Relaxed structures: Rh2Cu3Al3

In Rh2Cu3Al3, every Rh atom was replaced by Co, Ni or Pt. Each began in the structure of Rh2Cu3Al3, and the atoms and the lattice relaxed within its symmetry.

Co2Cu3Al3 (P-6m2), held on the lattice of Rh2Cu3Al3, spin-polarized, relaxed in PBE (VASP):
{"group": "P-6m2", "cell": {"a": 4.202, "c": 7.652}, "sites": [["Al", "1f", "2/3", "1/3", 0.5], ["Al", "2h", "1/3", "2/3", 0.1775], ["Co", "1a", 0, 0, 0], ["Co", "1d", "1/3", "2/3", 0.5], ["Cu", "1e", "2/3", "1/3", 0], ["Cu", "2g", 0, 0, 0.3371]]}
